Relaxed structures: LuPtBi

In LuPtBi, every Lu atom was replaced by Y, La or Ho. Each began in the structure of LuPtBi, and the atoms and the lattice relaxed within its symmetry.

HoPtBi (F-43m), spin-polarized, not the ground state, relaxed in PBEsol (VASP):
{"group": "F-43m", "cell": {"a": 6.664}, "sites": [["Bi", "4a", 0, 0, 0], ["Ho", "4b", 0, 0, 0.5], ["Pt", "4d", 0.25, 0.25, 0.75]]}

LaPtBi (F-43m), held on the lattice of LuPtBi, relaxed in PBEsol (VASP):
{"group": "F-43m", "cell": {"a": 6.581}, "sites": [["Bi", "4a", 0, 0, 0], ["La", "4b", 0, 0, 0.5], ["Pt", "4d", 0.25, 0.25, 0.75]]}
